Relaxed structures: AlB2N3

In AlB2N3, every N atom was replaced by P or As. Each began in the structure of AlB2N3, and the atoms and the lattice relaxed within its symmetry.

AlB2N3 (P3m1), relaxed in rSCAN (VASP):
{"group": "P3m1", "cell": {"a": 2.747, "c": 6.751}, "sites": [["Al", "1a", 0, 0, 0.9981], ["B", "1b", "1/3", "2/3", 0.353], ["B", "1c", "2/3", "1/3", 0.6591], ["N", "1a", 0, 0, 0.2756], ["N", "1b", "1/3", "2/3", 0.5801], ["N", "1c", "2/3", "1/3", 0.884]]}

AlB2N3 (P3m1), relaxed in LDA (CP2K):
{"group": "P3m1", "cell": {"a": 2.72, "c": 6.715}, "sites": [["Al", "1a", 0, 0, 0.9986], ["B", "1b", "1/3", "2/3", 0.3524], ["B", "1c", "2/3", "1/3", 0.6585], ["N", "1a", 0, 0, 0.2762], ["N", "1b", "1/3", "2/3", 0.5803], ["N", "1c", "2/3", "1/3", 0.8841]]}

AlB2P3 (P3m1), relaxed in r2SCAN (our DFT code):
{"group": "P3m1", "cell": {"a": 3.409, "c": 8.614}, "sites": [["Al", "1a", 0, 0, 0.0037], ["B", "1b", "1/3", "2/3", 0.3524], ["B", "1c", "2/3", "1/3", 0.6524], ["P", "1a", 0, 0, 0.2794], ["P", "1b", "1/3", "2/3", 0.5806], ["P", "1c", "2/3", "1/3", 0.8815]]}

AlB2P3 (P3m1), relaxed in PBEsol (VASP):
{"group": "P3m1", "cell": {"a": 3.379, "c": 8.628}, "sites": [["Al", "1a", 0, 0, 0.0058], ["B", "1b", "1/3", "2/3", 0.3528], ["B", "1c", "2/3", "1/3", 0.6513], ["P", "1a", 0, 0, 0.2809], ["P", "1b", "1/3", "2/3", 0.5804], ["P", "1c", "2/3", "1/3", 0.8788]]}

AlB2P3 (P3m1), relaxed in LDA (CP2K):
{"group": "P3m1", "cell": {"a": 3.364, "c": 8.538}, "sites": [["Al", "1a", 0, 0, 0.0045], ["B", "1b", "1/3", "2/3", 0.3523], ["B", "1c", "2/3", "1/3", 0.652], ["P", "1a", 0, 0, 0.2801], ["P", "1b", "1/3", "2/3", 0.5806], ["P", "1c", "2/3", "1/3", 0.8805]]}

AlB2As3 (P3m1), relaxed in r2SCAN (our DFT code):
{"group": "P3m1", "cell": {"a": 3.58, "c": 8.991}, "sites": [["Al", "1a", 0, 0, 0.0023], ["As", "1a", 0, 0, 0.2765], ["As", "1b", "1/3", "2/3", 0.5813], ["As", "1c", "2/3", "1/3", 0.8849], ["B", "1b", "1/3", "2/3", 0.351], ["B", "1c", "2/3", "1/3", 0.6541]]}

AlB2As3 (P3m1), relaxed in PBEsol (VASP):
{"group": "P3m1", "cell": {"a": 3.566, "c": 9.001}, "sites": [["Al", "1a", 0, 0, 0.0036], ["As", "1a", 0, 0, 0.2777], ["As", "1b", "1/3", "2/3", 0.5813], ["As", "1c", "2/3", "1/3", 0.8832], ["B", "1b", "1/3", "2/3", 0.3511], ["B", "1c", "2/3", "1/3", 0.6531]]}

AlB2As3 (P3m1), relaxed in rSCAN (VASP):
{"group": "P3m1", "cell": {"a": 3.579, "c": 8.988}, "sites": [["Al", "1a", 0, 0, 0.0024], ["As", "1a", 0, 0, 0.2763], ["As", "1b", "1/3", "2/3", 0.5813], ["As", "1c", "2/3", "1/3", 0.8851], ["B", "1b", "1/3", "2/3", 0.3509], ["B", "1c", "2/3", "1/3", 0.654]]}

AlB2As3 (P3m1), relaxed in LDA (CP2K):
{"group": "P3m1", "cell": {"a": 3.536, "c": 8.901}, "sites": [["Al", "1a", 0, 0, 0.003], ["As", "1a", 0, 0, 0.2773], ["As", "1b", "1/3", "2/3", 0.5813], ["As", "1c", "2/3", "1/3", 0.8841], ["B", "1b", "1/3", "2/3", 0.3509], ["B", "1c", "2/3", "1/3", 0.6534]]}
